Computed properties of MgMnSSe (Pmm2)

This crystal was modelled from MgZnSSe (Pmm2; itself made from ZnSe by substitution) by replacing Zn by Mn.

PBE: plane-wave DFT (Quantum ESPRESSO), gave the structure
PW91+U: plane-wave DFT (VASP; U = 4.5 eV on Mn d, U = 5 eV on Zn d), relaxed for itself
PET-OMat-S: machine-learned potential, relaxed for itself

Computing times, on virtual CPUs of a shared server
Method | k-points | One run
PBE (Quantum ESPRESSO) | 7×7×5 | 2.3 min on 2 CPUs
PW91+U (VASP) | 7×7×5 | not given
TPSS (VASP) | 7×7×5 | not given
PET-OMat-S | n/a | under 1 s on 1 CPU
One run is the wall time to compute the 4-atom cell from scratch, at fixed geometry with those k-points, plus any analysis of its bands, orbitals and charges, which differs between methods.

The formation energy's elemental references include antiferromagnetic fcc Mn and the S8 molecule. Bulk MgMnSSe was computed with parallel spins. At its relaxed geometry under PBE, the lower of two antiparallel starts ends about 140 meV per magnetic atom lower, so the moment, gap and stability given are not the ground state's.

data_MgMnSSe
_symmetry_space_group_name_H-M 'Pmm2'
_symmetry_Int_Tables_number 25
_cell_length_a 4.105
_cell_length_b 4.12
_cell_length_c 5.754
_cell_angle_alpha 90
_cell_angle_beta 90
_cell_angle_gamma 90
loop_
_atom_site_label
_atom_site_fract_x
_atom_site_fract_y
_atom_site_fract_z
Mg1 0.5 0.5 0.4852
S1 0 0.5 0.2435
Mn1 0 0 0.0164
Se1 0.5 0 0.7549

Property | PBE | PW91+U | PET-OMat-S
Band gap (eV) | 0.92 | 1.80 | n/a
Formation energy (eV/atom) | −0.909 | n/a | −0.906
Spin moment per atom (μB) | 1.25 | 1.25 | n/a
Volume per atom (Å³) | 24.33 | 25.09 | 24.30
Bulk modulus (GPa) | 52 | n/a | 51

In PBE the valence edge is mainly Se p and Mn d; the conduction edge is mainly Mn d.

At 0 K, PBE finds no imaginary vibration at the zone centre.